Relaxed structures: MnFeNi2

Biaxial strain was applied to MnFeNi2 in the (100) plane. Positive strain is tensile. Indices refer to the conventional cell of the ordered crystal (Cmmm). On the tetragonal axes of the simpler crystal in which Mn and Fe aren't told apart, (100) is of the type {100}. The atoms and the rest of the lattice relaxed, so that the only stress is the imposed one.

MnFeNi2 (Cmmm), -1.2% biaxial strain in the (100) plane, spin-polarized, relaxed in PBEsol (VASP):
{"group": "Cmmm", "cell": {"a": 4.978, "b": 6.999, "c": 2.442}, "sites": [["Fe", "2a", 0, 0, 0], ["Mn", "2b", 0, 0.5, 0], ["Ni", "4f", 0.25, 0.25, 0.5]]}

MnFeNi2 (Cmmm), +1.2% biaxial strain in the (100) plane, spin-polarized, relaxed in PBEsol (VASP):
{"group": "Cmmm", "cell": {"a": 4.909, "b": 7.17, "c": 2.501}, "sites": [["Fe", "2a", 0, 0, 0], ["Mn", "2b", 0, 0.5, 0], ["Ni", "4f", 0.25, 0.25, 0.5]]}

MnFeNi2 (Cmmm), +2.4% biaxial strain in the (100) plane, spin-polarized, relaxed in PBEsol (VASP):
{"group": "Cmmm", "cell": {"a": 4.88, "b": 7.255, "c": 2.531}, "sites": [["Fe", "2a", 0, 0, 0], ["Mn", "2b", 0, 0.5, 0], ["Ni", "4f", 0.25, 0.25, 0.5]]}

MnFeNi2 (Cmmm), +2.4% biaxial strain in the (100) plane, other dimensions held, spin-polarized, relaxed in PBEsol (VASP):
{"group": "Cmmm", "cell": {"a": 4.941, "b": 7.255, "c": 2.531}, "sites": [["Fe", "2a", 0, 0, 0], ["Mn", "2b", 0, 0.5, 0], ["Ni", "4f", 0.25, 0.25, 0.5]]}
